Relaxed structures: Nb2O5

A uniaxial stress strained Nb2O5 along [100]. Positive strain is tensile. The atoms and the rest of the lattice relaxed, so that the only stress is the imposed one.

Nb2O5 (C2/m), relaxed in SOGGA11 (VASP) (doubtful: it relaxed to a cell whose proportions differ from the given one's by over 8%):
{"group": "C2/m", "cell": {"a": 8.643, "b": 6.661, "c": 5.966, "beta": 131.54}, "sites": [["Nb", "4i", 0.2215, 0.5, 0.6243], ["O", "2a", 0, 0, 0], ["O", "4f", 0.25, 0.25, 0.5], ["O", "4i", 0.0927, 0.5, 0.7733]]}

Nb2O5 (C2/m), relaxed in r2SCAN+rVV10 (our DFT code) (doubtful: it relaxed to a cell whose proportions differ from the given one's by over 8%):
{"group": "C2/m", "cell": {"a": 8.171, "b": 6.909, "c": 5.087, "beta": 126.73}, "sites": [["Nb", "4i", 0.2219, 0.5, 0.6239], ["O", "2a", 0, 0, 0], ["O", "4f", 0.25, 0.25, 0.5], ["O", "4i", 0.0876, 0.5, 0.8066]]}

Nb2O5 (C2/m), -0.8% uniaxial strain along [100], relaxed in r2SCAN (our DFT code):
{"group": "C2/m", "cell": {"a": 8.277, "b": 6.81, "c": 5.421, "beta": 127.81}, "sites": [["Nb", "4i", 0.2238, 0.5, 0.6283], ["O", "2a", 0, 0, 0], ["O", "4f", 0.25, 0.25, 0.5], ["O", "4i", 0.0859, 0.5, 0.7891]]}

Nb2O5 (C2/m), -0.8% uniaxial strain along [100], relaxed in PBEsol (our DFT code):
{"group": "C2/m", "cell": {"a": 8.371, "b": 6.74, "c": 5.623, "beta": 129.22}, "sites": [["Nb", "4i", 0.2223, 0.5, 0.6262], ["O", "2a", 0, 0, 0], ["O", "4f", 0.25, 0.25, 0.5], ["O", "4i", 0.0867, 0.5, 0.7817]]}

Nb2O5 (C2/m), -0.8% uniaxial strain along [100], relaxed in SOGGA11 (VASP) (doubtful: it relaxed to a cell whose proportions differ from the given one's by over 8%):
{"group": "C2/m", "cell": {"a": 8.569, "b": 6.686, "c": 5.913, "beta": 130.95}, "sites": [["Nb", "4i", 0.2223, 0.5, 0.6251], ["O", "2a", 0, 0, 0], ["O", "4f", 0.25, 0.25, 0.5], ["O", "4i", 0.0912, 0.5, 0.7737]]}

Nb2O5 (C2/m), -0.8% uniaxial strain along [100], relaxed in r2SCAN+rVV10 (our DFT code) (doubtful: it relaxed to a cell whose proportions differ from the given one's by over 8%):
{"group": "C2/m", "cell": {"a": 8.114, "b": 6.935, "c": 5.04, "beta": 126.23}, "sites": [["Nb", "4i", 0.2223, 0.5, 0.6234], ["O", "2a", 0, 0, 0], ["O", "4f", 0.25, 0.25, 0.5], ["O", "4i", 0.0867, 0.5, 0.8078]]}

Nb2O5 (C2/m), +0.8% uniaxial strain along [100], relaxed in r2SCAN (our DFT code):
{"group": "C2/m", "cell": {"a": 8.406, "b": 6.756, "c": 5.547, "beta": 128.95}, "sites": [["Nb", "4i", 0.2229, 0.5, 0.628], ["O", "2a", 0, 0, 0], ["O", "4f", 0.25, 0.25, 0.5], ["O", "4i", 0.0882, 0.5, 0.786]]}

Nb2O5 (C2/m), +0.8% uniaxial strain along [100], relaxed in PBEsol (our DFT code):
{"group": "C2/m", "cell": {"a": 8.506, "b": 6.687, "c": 5.751, "beta": 130.38}, "sites": [["Nb", "4i", 0.2212, 0.5, 0.6254], ["O", "2a", 0, 0, 0], ["O", "4f", 0.25, 0.25, 0.5], ["O", "4i", 0.0893, 0.5, 0.7791]]}

Nb2O5 (C2/m), +0.8% uniaxial strain along [100], relaxed in SOGGA11 (VASP) (doubtful: it relaxed to a cell whose proportions differ from the given one's by over 8%):
{"group": "C2/m", "cell": {"a": 8.712, "b": 6.638, "c": 6.015, "beta": 132.07}, "sites": [["Nb", "4i", 0.2207, 0.5, 0.6237], ["O", "2a", 0, 0, 0], ["O", "4f", 0.25, 0.25, 0.5], ["O", "4i", 0.094, 0.5, 0.7728]]}

Nb2O5 (C2/m), +0.8% uniaxial strain along [100], relaxed in r2SCAN+rVV10 (our DFT code) (doubtful: it relaxed to a cell whose proportions differ from the given one's by over 8%):
{"group": "C2/m", "cell": {"a": 8.234, "b": 6.874, "c": 5.164, "beta": 127.29}, "sites": [["Nb", "4i", 0.2217, 0.5, 0.6248], ["O", "2a", 0, 0, 0], ["O", "4f", 0.25, 0.25, 0.5], ["O", "4i", 0.088, 0.5, 0.8035]]}

Nb2O5 (C2/m), +1.6% uniaxial strain along [100], relaxed in r2SCAN (our DFT code) (doubtful: two programs disagree under PBEsol):
{"group": "C2/m", "cell": {"a": 8.471, "b": 6.728, "c": 5.612, "beta": 129.52}, "sites": [["Nb", "4i", 0.2225, 0.5, 0.6278], ["O", "2a", 0, 0, 0], ["O", "4f", 0.25, 0.25, 0.5], ["O", "4i", 0.0893, 0.5, 0.7844]]}

Nb2O5 (C2/m), +1.6% uniaxial strain along [100], relaxed in PBEsol (our DFT code) (doubtful: two programs disagree under PBEsol):
{"group": "C2/m", "cell": {"a": 8.575, "b": 6.66, "c": 5.815, "beta": 130.96}, "sites": [["Nb", "4i", 0.2207, 0.5, 0.6249], ["O", "2a", 0, 0, 0], ["O", "4f", 0.25, 0.25, 0.5], ["O", "4i", 0.0906, 0.5, 0.7779]]}

Nb2O5 (C2/m), +1.6% uniaxial strain along [100], relaxed in SOGGA11 (VASP) (doubtful: it relaxed to a cell whose proportions differ from the given one's by over 8%):
{"group": "C2/m", "cell": {"a": 8.784, "b": 6.613, "c": 6.069, "beta": 132.63}, "sites": [["Nb", "4i", 0.2199, 0.5, 0.6229], ["O", "2a", 0, 0, 0], ["O", "4f", 0.25, 0.25, 0.5], ["O", "4i", 0.0955, 0.5, 0.7723]]}

Nb2O5 (C2/m), +1.6% uniaxial strain along [100], relaxed in r2SCAN+rVV10 (our DFT code) (doubtful: it relaxed to a cell whose proportions differ from the given one's by over 8%):
{"group": "C2/m", "cell": {"a": 8.293, "b": 6.843, "c": 5.232, "beta": 127.82}, "sites": [["Nb", "4i", 0.2215, 0.5, 0.6253], ["O", "2a", 0, 0, 0], ["O", "4f", 0.25, 0.25, 0.5], ["O", "4i", 0.0887, 0.5, 0.8012]]}

Nb2O5 (C2/m), +1.6% uniaxial strain along [100], other dimensions held, relaxed in r2SCAN (our DFT code):
{"group": "C2/m", "cell": {"a": 8.475, "b": 6.782, "c": 5.521, "beta": 128.85}, "sites": [["Nb", "4i", 0.2233, 0.5, 0.6291], ["O", "2a", 0, 0, 0], ["O", "4f", 0.25, 0.25, 0.5], ["O", "4i", 0.0891, 0.5, 0.7867]]}

Nb2O5 (C2/m), +1.6% uniaxial strain along [100], other dimensions held, relaxed in PBEsol (our DFT code):
{"group": "C2/m", "cell": {"a": 8.574, "b": 6.713, "c": 5.725, "beta": 130.25}, "sites": [["Nb", "4i", 0.2216, 0.5, 0.6265], ["O", "2a", 0, 0, 0], ["O", "4f", 0.25, 0.25, 0.5], ["O", "4i", 0.0898, 0.5, 0.7795]]}

Nb2O5 (C2/m), +1.6% uniaxial strain along [100], other dimensions held, relaxed in SOGGA11 (VASP) (doubtful: it relaxed to a cell whose proportions differ from the given one's by over 8%):
{"group": "C2/m", "cell": {"a": 8.779, "b": 6.663, "c": 6.002, "beta": 131.93}, "sites": [["Nb", "4i", 0.2214, 0.5, 0.6252], ["O", "2a", 0, 0, 0], ["O", "4f", 0.25, 0.25, 0.5], ["O", "4i", 0.0948, 0.5, 0.773]]}

Nb2O5 (C2/m), +1.6% uniaxial strain along [100], other dimensions held, relaxed in r2SCAN+rVV10 (our DFT code) (doubtful: it relaxed to a cell whose proportions differ from the given one's by over 8%):
{"group": "C2/m", "cell": {"a": 8.304, "b": 6.905, "c": 5.135, "beta": 127.27}, "sites": [["Nb", "4i", 0.222, 0.5, 0.6253], ["O", "2a", 0, 0, 0], ["O", "4f", 0.25, 0.25, 0.5], ["O", "4i", 0.0893, 0.5, 0.8048]]}
